Be2ZnAs2 (P3m1)

Be2ZnAs2 was modelled from Mg2ZnAs2 (P3m1) by replacing Mg by Be.

We optimised the atoms and lattice with plane-wave PBEsol in Quantum ESPRESSO, keeping the symmetry. We then ran TASK (VASP) on the result. For comparison we relaxed it with the machine-learned potential PET-OMat-S and r2SCAN (VASP).

Computing times, on virtual CPUs of a shared Intel Xeon server
Method | k-points | One run
PBEsol (Quantum ESPRESSO) | 11×11×6 | 91 s on 2 CPUs
r2SCAN (VASP) | 11×11×6 | not given
TASK (VASP) | 11×11×6 | not given
N12-SX (VASP) | 6×6×3 | not given
HSE06 (VASP) | 6×6×3 | not given
PET-OMat-S | n/a | under 1 s on 1 CPU
One run is the wall time to compute the 5-atom cell from scratch, at fixed geometry with those k-points, plus any analysis of its bands, orbitals and charges, which differs between methods.

An atom moved by 1.0 Å as the cell relaxed, so its bonds may not be those that it was built with. PBEsol: This metal's shear constants change too much with the k-mesh or smearing to give. TASK is a meta-GGA for band gaps, whose exchange depends strongly on the kinetic energy density, with LDA correlation. The density of states is a broadened average over interpolated bands, and can be 20% or more from the value at the Fermi level itself.

Property | PBEsol | PET-OMat-S | r2SCAN | TASK
Band gap (eV) | 0.00 | n/a | 0.24 | 0.00
Formation energy (eV/atom) | 0.038 | 0.010 | −0.074 | n/a
Volume per atom (Å³) | 17.12 | 17.79 | 18.33 | n/a
Bulk modulus (GPa) | 65 | 57 | n/a | n/a
Density of states at E_F (states/eV per atom) | 0.16 | n/a | n/a | 0.07
Highest phonon at Γ (cm⁻¹) | 585 | 560 | n/a | n/a

It has no band gap in PBEsol, and the states at the Fermi level are mainly As p and Be p.

At 0 K, PBEsol finds no imaginary vibration at the zone centre. In PBEsol it is unstable against its elements.

The crystal is trigonal (P3m1). Its primitive cell in fractional coordinates:
a, b, c = 3.779, 3.779, 6.923 Å; α, β, γ = 90°, 90°, 120°
Be 0 0 0.1041
Be 0.3333 0.6667 0.5037
Zn 0.6667 0.3333 0.7157
As 0 0 0.4701
As 0.6667 0.3333 0.0542